Computed properties of W2RuAg (Cmmm)

This crystal was derived from W2RuPt (Cmmm) by replacing Pt by Ag.

Method
Our DFT code relaxed the cell in r2SCAN, with our DFT code's soft PAW datasets, plane waves to 500 eV, Gaussian smearing of 0.1 eV. A copy was also relaxed with the hybrid HSE06 (our DFT code).

Computing times, on virtual CPUs of a shared Intel Xeon server
Method | k-points | One run
r2SCAN (our DFT code) | 8×8×13 | 86 s on 1 CPU
rSCAN (VASP) | 8×8×13 | not given
HSE06 (our DFT code) | 7×7×11 | 70 s on 4 CPUs
HISS (our DFT code) | 7×7×11 | 64 s on 4 CPUs
One run is the wall time to compute the 4-atom cell from scratch, at fixed geometry with those k-points, plus any analysis of its bands, orbitals and charges, which differs between methods.

The plasma energy is the unscreened one, from the bands' slopes on the Fermi surface, which was sampled on a fine grid of its own, and not on the k-mesh. It is not the plasmon's energy, which is shifted by transitions between bands. Among metals that have been measured, Drude fits to optical data mostly come within 10% of such values for simple and noble metals. They are up to about 40% lower for transition metals and their compounds, and lower still for strongly correlated ones. The mean over directions is a root mean square. Spin-orbit coupling can matter with W: in tests on metals with 5d elements, it lowered the plasma energy by 5% typically and 17% at most. The resistivity is only the part that phonons cause in a perfect, ordered crystal, by the Boltzmann equation with harmonic phonons and no thermal expansion. In tests, half of 74 compounds measured 1.1 to 2 times r2SCAN's value, or 1.2 to 2.1 times PBEsol's, in part from their defects. A quarter measured more, carbides often several times as much, and a few about a third less than was computed. Spin-orbit coupling is left out, and can matter with W: in tests with Ta, W, Re, Ir and Pt, leaving it out put the resistivity 4 to 36% low. The mean over directions is the inverse of the mean conductivity, and is near a polycrystal's value. HSE06 tends to make a metal's bands too wide and its moments too large, so a GGA is often nearer to measurement.

Properties
Property | r2SCAN | HSE06
Formation energy (eV/atom) | 0.474 | 0.512
Volume per atom (Å³) | 15.29 | 15.16
Resistivity from phonons at 300 K (mean over directions), in μΩ cm | 18.8 | n/a
Drude plasma energy (mean over directions), in eV | 5.82 | n/a

It has no band gap in r2SCAN, and the states at the Fermi level are mainly W d and Ru d. It has none in HSE06 or HISS either.

Stability
At 0 K, r2SCAN finds no imaginary vibration in a supercell of 180 atoms, though the machine-learned potential PET-OMAD-S finds it unstable, with imaginary vibration in a supercell of 64 atoms (down to 39i cm⁻¹). In r2SCAN it is unstable against its elements.

Structure
{"space_group": "Cmmm (No. 65)", "abc_angstrom": [5.486, 8.038, 2.774], "angles": [90, 90, 90], "sites": [["Ru", "2c", 0, 0.5, 0.5], ["W", "4e", 0.25, 0.25, 0], ["Ag", "2d", 0, 0, 0.5]]}